Monoclinic Ga4AlAs4Sb from first principles

The starting structure is that of GaAs (F-43m), with 1/5 of the Ga replaced by Al and 1/5 of the As replaced by Sb in one ordered arrangement.

The DFT code relaxed the cell in PBEsol, with the DFT code's soft PAW datasets, plane waves to 420 eV, Gaussian smearing of 0.02 eV. That geometry also served for r2SCAN. A copy was also relaxed with the machine-learned potential MACE-MPA-0.

Computing times, on virtual CPUs of a shared Intel Xeon (Granite Rapids) server
Method | k-points | One run
PBEsol | 6×5×6 | 2.8 min on 2 CPUs
r2SCAN | 6×5×6 | 5 min on 1 CPU
MACE-MPA-0 | n/a | under 1 s on 1 CPU
One run is the wall time to compute the 10-atom cell from scratch, at fixed geometry with those k-points, plus any analysis of its bands, orbitals and charges, which differs between methods.

The crystal is monoclinic (Cm). Its primitive cell in extended XYZ format, in Å:
10
Lattice="0 4.0749 0 -1.5597 0 5.525 10.5726 -2.0375 0.0126" pbc="T T T"
Al 8.888 2.037 5.449
Ga 7.846 0 2.182
Ga 5.096 2.037 4.39
Ga 4.063 0 1.116
Ga 1.144 2.037 3.473
As 9.343 0 4.138
As 8.161 2.037 0.816
As 5.547 0 3.062
As 2.805 2.037 5.282
Sb 1.573 0 1.937

Al has 3 As at 2.45 to 2.46 and 1 Sb at 2.64 Å.

Band gap (eV): PBEsol gives 0.31, r2SCAN gives 0.83
Formation energy (eV/atom): PBEsol gives −0.278, MACE-MPA-0 gives −0.320
Volume per atom (Å³): PBEsol gives 23.81, MACE-MPA-0 gives 24.72
Bulk modulus (GPa): MACE-MPA-0 gives 60
Harmonic-mean electron mass (m_e): r2SCAN gives 0.062
Harmonic-mean hole mass (m_e): r2SCAN gives 0.15

In PBEsol the gap is direct; the valence edge is mainly Sb p and As p; the conduction edge is mainly Ga s and As s.

At 0 K, MACE-MPA-0 finds no imaginary vibration in a supercell of 80 atoms.